Relaxed structures: Sc4Al3N7

In Sc4Al3N7, every Sc atom was replaced by Ga, Y or In. Each began in the structure of Sc4Al3N7, and the atoms and the lattice relaxed within its symmetry.

Sc4Al3N7 (R3m), relaxed in HSE06:
{"group": "R3m", "cell": {"a": 3.049, "c": 52.055}, "sites": [["Al", "3a", 0, 0, 0.0019], ["Al", "3a", 0, 0, 0.1402], ["Al", "3a", 0, 0, 0.4292], ["N", "3a", 0, 0, 0.0742], ["N", "3a", 0, 0, 0.2124], ["N", "3a", 0, 0, 0.357], ["N", "3a", 0, 0, 0.4951], ["N", "3a", 0, 0, 0.6469], ["N", "3a", 0, 0, 0.7847], ["N", "3a", 0, 0, 0.9297], ["Sc", "3a", 0, 0, 0.2883], ["Sc", "3a", 0, 0, 0.571], ["Sc", "3a", 0, 0, 0.7156], ["Sc", "3a", 0, 0, 0.8537]]}

Ga4Al3N7 (R3m), relaxed in HSE06:
{"group": "R3m", "cell": {"a": 2.923, "c": 50.176}, "sites": [["Al", "3a", 0, 0, 0.5711], ["Al", "3a", 0, 0, 0.8582], ["Al", "3a", 0, 0, 0.9993], ["Ga", "3a", 0, 0, 0.1441], ["Ga", "3a", 0, 0, 0.2852], ["Ga", "3a", 0, 0, 0.4287], ["Ga", "3a", 0, 0, 0.7133], ["N", "3a", 0, 0, 0.071], ["N", "3a", 0, 0, 0.2147], ["N", "3a", 0, 0, 0.3554], ["N", "3a", 0, 0, 0.5021], ["N", "3a", 0, 0, 0.6432], ["N", "3a", 0, 0, 0.7865], ["N", "3a", 0, 0, 0.9272]]}

Ga4Al3N7 (R3m), relaxed in r2SCAN:
{"group": "R3m", "cell": {"a": 2.928, "c": 50.27}, "sites": [["Al", "3a", 0, 0, 0.5711], ["Al", "3a", 0, 0, 0.8582], ["Al", "3a", 0, 0, 0.9993], ["Ga", "3a", 0, 0, 0.1441], ["Ga", "3a", 0, 0, 0.2852], ["Ga", "3a", 0, 0, 0.4287], ["Ga", "3a", 0, 0, 0.7134], ["N", "3a", 0, 0, 0.071], ["N", "3a", 0, 0, 0.2147], ["N", "3a", 0, 0, 0.3553], ["N", "3a", 0, 0, 0.5022], ["N", "3a", 0, 0, 0.6432], ["N", "3a", 0, 0, 0.7865], ["N", "3a", 0, 0, 0.9272]]}

Y4Al3N7 (R3m), relaxed in HSE06:
{"group": "R3m", "cell": {"a": 3.23, "c": 54.815}, "sites": [["Al", "3a", 0, 0, 0.0035], ["Al", "3a", 0, 0, 0.138], ["Al", "3a", 0, 0, 0.4297], ["N", "3a", 0, 0, 0.0762], ["N", "3a", 0, 0, 0.2109], ["N", "3a", 0, 0, 0.3571], ["N", "3a", 0, 0, 0.4915], ["N", "3a", 0, 0, 0.6499], ["N", "3a", 0, 0, 0.7839], ["N", "3a", 0, 0, 0.9305], ["Y", "3a", 0, 0, 0.2904], ["Y", "3a", 0, 0, 0.5707], ["Y", "3a", 0, 0, 0.7166], ["Y", "3a", 0, 0, 0.851]]}

Y4Al3N7 (R3m), relaxed in r2SCAN:
{"group": "R3m", "cell": {"a": 3.237, "c": 55.055}, "sites": [["Al", "3a", 0, 0, 0.5703], ["Al", "3a", 0, 0, 0.862], ["Al", "3a", 0, 0, 0.9965], ["N", "3a", 0, 0, 0.0695], ["N", "3a", 0, 0, 0.2161], ["N", "3a", 0, 0, 0.35], ["N", "3a", 0, 0, 0.5085], ["N", "3a", 0, 0, 0.6429], ["N", "3a", 0, 0, 0.7891], ["N", "3a", 0, 0, 0.9238], ["Y", "3a", 0, 0, 0.149], ["Y", "3a", 0, 0, 0.2834], ["Y", "3a", 0, 0, 0.4293], ["Y", "3a", 0, 0, 0.7096]]}

In4Al3N7 (R3m), relaxed in HSE06:
{"group": "R3m", "cell": {"a": 3.098, "c": 53.761}, "sites": [["Al", "3a", 0, 0, 0.5702], ["Al", "3a", 0, 0, 0.8608], ["Al", "3a", 0, 0, 0.9975], ["In", "3a", 0, 0, 0.1472], ["In", "3a", 0, 0, 0.2839], ["In", "3a", 0, 0, 0.4292], ["In", "3a", 0, 0, 0.7112], ["N", "3a", 0, 0, 0.0702], ["N", "3a", 0, 0, 0.2155], ["N", "3a", 0, 0, 0.3514], ["N", "3a", 0, 0, 0.507], ["N", "3a", 0, 0, 0.6436], ["N", "3a", 0, 0, 0.7882], ["N", "3a", 0, 0, 0.9241]]}

In4Al3N7 (R3m), relaxed in PBEsol:
{"group": "R3m", "cell": {"a": 3.105, "c": 53.938}, "sites": [["Al", "3a", 0, 0, 0.5702], ["Al", "3a", 0, 0, 0.8608], ["Al", "3a", 0, 0, 0.9975], ["In", "3a", 0, 0, 0.1472], ["In", "3a", 0, 0, 0.2839], ["In", "3a", 0, 0, 0.4292], ["In", "3a", 0, 0, 0.7112], ["N", "3a", 0, 0, 0.0702], ["N", "3a", 0, 0, 0.2155], ["N", "3a", 0, 0, 0.3512], ["N", "3a", 0, 0, 0.5072], ["N", "3a", 0, 0, 0.6438], ["N", "3a", 0, 0, 0.7882], ["N", "3a", 0, 0, 0.9239]]}

In4Al3N7 (R3m), relaxed in r2SCAN:
{"group": "R3m", "cell": {"a": 3.106, "c": 53.975}, "sites": [["Al", "3a", 0, 0, 0.0025], ["Al", "3a", 0, 0, 0.1392], ["Al", "3a", 0, 0, 0.4298], ["In", "3a", 0, 0, 0.2888], ["In", "3a", 0, 0, 0.5708], ["In", "3a", 0, 0, 0.7161], ["In", "3a", 0, 0, 0.8528], ["N", "3a", 0, 0, 0.076], ["N", "3a", 0, 0, 0.2118], ["N", "3a", 0, 0, 0.3563], ["N", "3a", 0, 0, 0.4929], ["N", "3a", 0, 0, 0.6487], ["N", "3a", 0, 0, 0.7845], ["N", "3a", 0, 0, 0.9298]]}

In4Al3N7 (R3m), held on the lattice of Sc4Al3N7, relaxed in HSE06:
{"group": "R3m", "cell": {"a": 3.049, "c": 52.055}, "sites": [["Al", "3a", 0, 0, 0.0026], ["Al", "3a", 0, 0, 0.139], ["Al", "3a", 0, 0, 0.4298], ["In", "3a", 0, 0, 0.289], ["In", "3a", 0, 0, 0.5708], ["In", "3a", 0, 0, 0.7162], ["In", "3a", 0, 0, 0.8526], ["N", "3a", 0, 0, 0.076], ["N", "3a", 0, 0, 0.2117], ["N", "3a", 0, 0, 0.3564], ["N", "3a", 0, 0, 0.4928], ["N", "3a", 0, 0, 0.6488], ["N", "3a", 0, 0, 0.7844], ["N", "3a", 0, 0, 0.9299]]}

In4Al3N7 (R3m), held on the lattice of Sc4Al3N7, relaxed in PBEsol:
{"group": "R3m", "cell": {"a": 3.045, "c": 51.973}, "sites": [["Al", "3a", 0, 0, 0.0026], ["Al", "3a", 0, 0, 0.139], ["Al", "3a", 0, 0, 0.4298], ["In", "3a", 0, 0, 0.289], ["In", "3a", 0, 0, 0.5708], ["In", "3a", 0, 0, 0.7162], ["In", "3a", 0, 0, 0.8526], ["N", "3a", 0, 0, 0.0762], ["N", "3a", 0, 0, 0.2117], ["N", "3a", 0, 0, 0.3563], ["N", "3a", 0, 0, 0.4926], ["N", "3a", 0, 0, 0.649], ["N", "3a", 0, 0, 0.7844], ["N", "3a", 0, 0, 0.9299]]}

In4Al3N7 (R3m), held on the lattice of Sc4Al3N7, relaxed in r2SCAN:
{"group": "R3m", "cell": {"a": 3.054, "c": 52.212}, "sites": [["Al", "3a", 0, 0, 0.5702], ["Al", "3a", 0, 0, 0.861], ["Al", "3a", 0, 0, 0.9974], ["In", "3a", 0, 0, 0.1474], ["In", "3a", 0, 0, 0.2838], ["In", "3a", 0, 0, 0.4292], ["In", "3a", 0, 0, 0.711], ["N", "3a", 0, 0, 0.0701], ["N", "3a", 0, 0, 0.2156], ["N", "3a", 0, 0, 0.3511], ["N", "3a", 0, 0, 0.5073], ["N", "3a", 0, 0, 0.6437], ["N", "3a", 0, 0, 0.7883], ["N", "3a", 0, 0, 0.9239]]}
